Relaxed structures: CuAl3

In CuAl3, every Cu atom was replaced by Ti, Ni or Ag. Each began in the structure of CuAl3, and the atoms and the lattice relaxed within its symmetry.

CuAl3 (I4/mmm), relaxed in PBEsol (VASP):
{"group": "I4/mmm", "cell": {"a": 3.897, "c": 7.794}, "sites": [["Al", "2a", 0, 0, 0], ["Al", "4d", 0, 0.5, 0.25], ["Cu", "2b", 0, 0, 0.5]]}

NiAl3 (I4/mmm), relaxed in PBEsol (VASP):
{"group": "I4/mmm", "cell": {"a": 3.807, "c": 7.67}, "sites": [["Al", "2a", 0, 0, 0], ["Al", "4d", 0, 0.5, 0.25], ["Ni", "2b", 0, 0, 0.5]]}

AgAl3 (I4/mmm), relaxed in PBEsol (VASP):
{"group": "I4/mmm", "cell": {"a": 4.038, "c": 8.067}, "sites": [["Ag", "2b", 0, 0, 0.5], ["Al", "2a", 0, 0, 0], ["Al", "4d", 0, 0.5, 0.25]]}

TiAl3 (I4/mmm), held on the lattice of CuAl3, relaxed in PBEsol (VASP):
{"group": "I4/mmm", "cell": {"a": 3.897, "c": 7.794}, "sites": [["Al", "2a", 0, 0, 0], ["Al", "4d", 0, 0.5, 0.25], ["Ti", "2b", 0, 0, 0.5]]}
